Relaxed structures: SnGe6S3Te4

In SnGe6S3Te4, one S atom in 6 (next to 3 Ge) was replaced by N or I. All runs used one cell of 28 atoms, in which the atoms and the lattice relaxed.

SnGe6S3Te4 (Cm), relaxed in LDA (CP2K):
{"group": "Cm", "cell": {"a": 7.182, "b": 27.026, "c": 4.217, "beta": 125.49}, "sites": [["Ge", "4b", 0.2005, 0.3056, 0.8882], ["Ge", "4b", 0.2585, 0.1564, 0.98], ["Ge", "4b", 0.3767, 0.4317, 0.0481], ["S", "2a", 0.3913, 0.5, 0.6758], ["S", "4b", 0.3637, 0.3658, 0.6458], ["Sn", "2a", 0.3499, 0, 0.0832], ["Te", "4b", 0.1406, 0.2284, 0.4026], ["Te", "4b", 0.3628, 0.0826, 0.6264]]}

N substituting for S (next to 3 Ge) in SnGe6S3Te4 (Cm), 1 in 6, relaxed in PBEsol (our DFT code):
28
Lattice="-7.1036 -0.01 -0.0294 -2.3953 -0.0281 -6.8762 -1.2167 -13.6079 -3.4846" pbc="T T T"
Te -7.123 -11.315 -9.086
Te -5.976 -7.447 -8.275
Te -9.58 -6.273 -8.254
Sn -8.204 -13.6 -7.272
Ge -4.96 -11.701 -7.074
Ge -8.537 -1.838 -7.017
Ge -7.838 -9.314 -6.898
Ge -4.243 -4.382 -6.868
Ge -7.585 -5.311 -6.655
Ge -4.042 -8.259 -6.469
S -5.897 -13.584 -5.85
S -2.283 -3.665 -5.668
Te -2.403 -11.367 -5.65
S -5.9 -9.955 -5.631
Te -5.949 -2.292 -5.596
S -2.465 -0.024 -5.609
Te -8.342 -7.34 -4.844
Te -4.845 -6.248 -4.79
Sn -3.493 -13.591 -3.755
Ge -3.721 -1.868 -3.672
Ge -7.386 -11.602 -3.586
Ge -2.673 -9.476 -3.389
Ge -6.682 -4.243 -3.424
Ge -2.871 -5.333 -3.131
Ge -6.66 -8.718 -2.991
N -0.967 -10.001 -2.712
S -4.684 -3.665 -2.231
Te -1.191 -2.232 -2.126

N substituting for S (next to 3 Ge) in SnGe6S3Te4 (Cm), 1 in 6, relaxed in LDA (CP2K):
28
Lattice="-7.0671 -0.0163 -0.0233 -2.3772 -0.0338 -6.8476 -1.2196 -13.5431 -3.4774" pbc="T T T"
S -3.664 -13.569 -9.07
Te -7.082 -11.291 -9.055
Te -5.947 -7.437 -8.265
Te -9.529 -6.228 -8.227
Sn -8.165 -13.542 -7.234
Ge -4.942 -11.666 -7.031
Ge -8.484 -1.832 -6.971
Ge -7.8 -9.295 -6.869
Ge -4.211 -4.347 -6.835
Ge -7.561 -5.281 -6.608
Ge -4.032 -8.227 -6.449
S -5.883 -13.529 -5.812
Te -2.394 -11.329 -5.642
S -5.868 -9.924 -5.621
S -2.268 -3.637 -5.638
Te -5.911 -2.259 -5.578
Te -8.301 -7.329 -4.83
Te -4.83 -6.213 -4.788
Sn -3.48 -13.527 -3.738
Ge -7.351 -11.571 -3.571
Ge -3.701 -1.856 -3.628
Ge -2.663 -9.453 -3.375
Ge -6.647 -4.205 -3.403
Ge -2.866 -5.313 -3.128
Ge -6.639 -8.709 -2.958
N -0.964 -9.971 -2.736
S -4.656 -3.639 -2.225
Te -1.184 -2.201 -2.124

I substituting for S (next to 3 Ge) in SnGe6S3Te4 (Cm), 1 in 6, relaxed in PBEsol (our DFT code):
28
Lattice="-7.25 -0.2731 -0.0478 -2.4586 -0.2627 -6.961 -1.7444 -13.8734 -3.8275" pbc="T T T"
Te -7.305 -11.923 -9.147
I -3.636 -10.557 -9.15
Te -10.018 -6.774 -8.585
Te -6.362 -7.84 -8.465
Sn -9.266 -13.977 -7.738
Ge -8.878 -2.582 -7.352
Ge -5.423 -12.499 -7.182
Ge -4.637 -4.371 -7.13
Ge -8.137 -9.881 -7.027
Ge -8.108 -5.9 -6.784
Ge -4.414 -8.831 -6.683
S -2.593 -0.447 -6.136
S -6.105 -10.539 -5.867
S -2.665 -3.968 -5.809
Te -6.255 -2.424 -5.807
Te -2.48 -11.495 -5.651
Te -5.141 -6.508 -5.112
Te -8.725 -7.937 -5.039
Sn -4.239 -13.784 -4.273
Ge -7.649 -12.776 -4.174
Ge -4.07 -2.164 -3.835
Ge -6.969 -4.549 -3.639
Ge -3.684 -9.531 -3.55
Ge -6.467 -8.328 -3.434
Ge -3.17 -5.594 -3.371
S -4.912 -3.965 -2.502
S -5.262 -0.383 -2.451
Te -1.394 -2.271 -2.335

I substituting for S (next to 3 Ge) in SnGe6S3Te4 (Cm), 1 in 6, relaxed in LDA (CP2K):
28
Lattice="-7.229 -0.2668 -0.0254 -2.4302 -0.2552 -6.9282 -1.718 -13.8083 -3.7993" pbc="T T T"
Te -7.248 -11.872 -9.101
I -3.579 -10.487 -9.11
Te -9.972 -6.717 -8.56
Te -6.331 -7.811 -8.428
Sn -9.179 -13.923 -7.649
Ge -8.816 -2.554 -7.271
Ge -5.376 -12.433 -7.136
Ge -4.6 -4.333 -7.083
Ge -8.086 -9.852 -6.954
Ge -8.078 -5.862 -6.741
Ge -4.398 -8.778 -6.625
S -2.545 -0.445 -6.086
S -6.063 -10.492 -5.814
S -2.622 -3.941 -5.794
Te -6.194 -2.401 -5.777
Te -2.436 -11.472 -5.629
Te -5.128 -6.457 -5.094
Te -8.71 -7.898 -5.029
Sn -4.182 -13.727 -4.207
Ge -7.611 -12.702 -4.098
Ge -4.03 -2.148 -3.777
Ge -6.931 -4.495 -3.589
Ge -3.697 -9.492 -3.521
Ge -6.468 -8.283 -3.426
Ge -3.169 -5.567 -3.33
S -4.876 -3.931 -2.459
S -5.204 -0.379 -2.43
Te -1.365 -2.241 -2.327
